Tetragonal TiMo3 from first principles

TiMo3 was built from TiW3 (P4/mmm; itself made from W by substitution) by replacing W by Mo.

Method
The geometry is from PBEsol (420 eV cutoff) under symmetry constraints. Values from the machine-learned potential PET-MAD-S 1.6 follow a separate relaxation.

Computing times, on virtual CPUs of a shared Intel Xeon (Granite Rapids) server
Method | k-points | One run
PBEsol | 12×12×6 | 26 s on 1 CPU
r2SCAN | 12×12×6 | 48 s on 1 CPU
PET-MAD-S 1.6 | n/a | under 1 s on 1 CPU
One run is the wall time to compute the 4-atom cell from scratch, at fixed geometry with those k-points, plus any analysis of its bands, orbitals and charges, which differs between methods.

The plasma energy is the unscreened one, from the bands' slopes on the Fermi surface, which was sampled on a fine grid of its own, and not on the k-mesh. It is not the plasmon's energy, which is shifted by transitions between bands. Among metals that have been measured, Drude fits to optical data mostly come within 10% of such values for simple and noble metals. They are up to about 40% lower for transition metals and their compounds, and lower still for strongly correlated ones. The mean over directions is a root mean square. The resistivity is only the part that phonons cause in a perfect, ordered crystal, by the Boltzmann equation with harmonic phonons and no thermal expansion. In tests, half of 39 compounds measured 1.2 to 2 times PBEsol's, in part from their defects. A third measured more, carbides often several times as much, and a few somewhat less. The mean over directions is the inverse of the mean conductivity, and is near a polycrystal's value.

Structure
The crystal is tetragonal (P4/mmm). Its primitive cell in fractional coordinates:
a, b, c = 3.121, 3.121, 6.267 Å; α, β, γ = 90°, 90°, 90°
Ti 0 0 0
Mo 0.5 0.5 0.2532
Mo 0 0 0.5
Mo 0.5 0.5 0.7468

Stability
At 0 K, PBEsol finds no imaginary vibration in a supercell of 72 atoms.

Properties
Property | PBEsol | PET-MAD-S 1.6
Formation energy (eV/atom) | −0.125 | −0.121
Volume per atom (Å³) | 15.26 | 15.82
Resistivity from phonons at 300 K (mean over directions), in μΩ cm | 6.70 | n/a
Drude plasma energy (mean over directions), in eV | 7.42 | n/a

It has no band gap in PBEsol, and the states at the Fermi level are mainly Mo d and Ti d.